Ir2PdNiSi4 (Pm)

Ir2PdNiSi4 was built from Pt2PdNiSi4 (Pm; itself made from PtSi by substitution) by replacing Pt by Ir.

How was it computed?
The geometry is from PBE (420 eV cutoff) under symmetry constraints. Values from the machine-learned potential SevenNet-0 follow a separate relaxation.

Computing times, on virtual CPUs of a shared Intel Xeon (Granite Rapids) server
Method | k-points | One run
PBE | 7×11×7 | 2.9 min on 1 CPU
r2SCAN | 7×11×7 | 2.3 min on 2 CPUs
SevenNet-0 | n/a | under 1 s on 1 CPU
One run is the wall time to compute the 8-atom cell from scratch, at fixed geometry with those k-points, plus any analysis of its bands, orbitals and charges, which differs between methods.

The density of states is a broadened average over interpolated bands, and can be 20% or more from the value at the Fermi level itself. The properties listed below are for a state with no moment on Ni.

What does the calculation predict?
Property | PBE | SevenNet-0
Formation energy (eV/atom) | −0.610 | −0.633
Volume per atom (Å³) | 14.25 | 13.82
Bulk modulus (GPa) | n/a | 174
Density of states at E_F (states/eV per atom) | 0.26 | n/a

It has no band gap in PBE.

What is known of its stability?
At 0 K, SevenNet-0 finds no imaginary vibration in a supercell of 16 atoms.

Where are the atoms?
The crystal is monoclinic (Pm). Its primitive cell in POSCAR format:
Ir2PdNiSi4
1.0
5.3717 0 0.0201
0 3.4977 0
0.0226 0 6.0691
Si Ni Pd Ir
4 1 1 2
Direct
0.6737 0 0.0784
0.3292 0.5 0.9267
0.185 0 0.412
0.8112 0.5 0.5722
0.9972 0.5 0.2084
0.0045 0 0.8109
0.5023 0 0.6956
0.4969 0.5 0.2958